Computed properties of YIn2Al2N5 (Cm)

This crystal was built from YSc2Al2N5 (Cm; itself made from ScN by substitution) by replacing Sc by In.

PBE: plane-wave DFT (Quantum ESPRESSO), gave the structure
PET-OMAD-S+D3(BJ): machine-learned potential, relaxed for itself
r2SCAN: meta-GGA DFT (VASP), at the PBE geometry

Computing times, on virtual CPUs of a shared server
Method | k-points | One run
PBE (Quantum ESPRESSO) | 8×8×8 | 2.8 min on 8 CPUs
r2SCAN (VASP) | 8×8×8 | not given
PET-OMAD-S+D3(BJ) | n/a | under 1 s on 1 CPU
One run is the wall time to compute the 10-atom cell from scratch, at fixed geometry with those k-points, plus any analysis of its bands, orbitals and charges, which differs between methods.

An atom moved by 0.9 Å as the cell relaxed, so its bonds may not be those that it was built with. The cell's proportions changed by 96% as it relaxed.

Property | Method and value
Band gap (eV) | PBE gives 1.16, r2SCAN gives 1.56
Formation energy (eV/atom) | PBE gives −0.721, PET-OMAD-S+D3(BJ) gives −0.902
Volume per atom (Å³) | PBE gives 14.02, PET-OMAD-S+D3(BJ) gives 13.38
Bulk modulus (GPa) | PET-OMAD-S+D3(BJ) gives 152
Harmonic-mean electron mass (m_e) | PBE gives 0.222
Harmonic-mean hole mass (m_e) | PBE gives 1.57

In PBE the gap is indirect; the valence edge is mainly N p.

At 0 K, PET-OMAD-S+D3(BJ) finds no imaginary vibration in a supercell of 80 atoms.

data_YIn2Al2N5
_symmetry_space_group_name_H-M 'Cm'
_symmetry_Int_Tables_number 8
_cell_length_a 11.405
_cell_length_b 3.398
_cell_length_c 8.419
_cell_angle_alpha 90
_cell_angle_beta 120.76
_cell_angle_gamma 90
loop_
_atom_site_label
_atom_site_fract_x
_atom_site_fract_y
_atom_site_fract_z
N1 0.0287 0 0.7777
N2 0.4375 0 0.4191
N3 0.8491 0 0.0601
N4 0.2724 0 0.6413
N5 0.6692 0 0.235
Al1 0.4458 0 0.6543
Al2 0.8522 0 0.2884
In1 0.246 0 0.8806
In2 0.6514 0 0.4797
Y1 0.0477 0 0.0638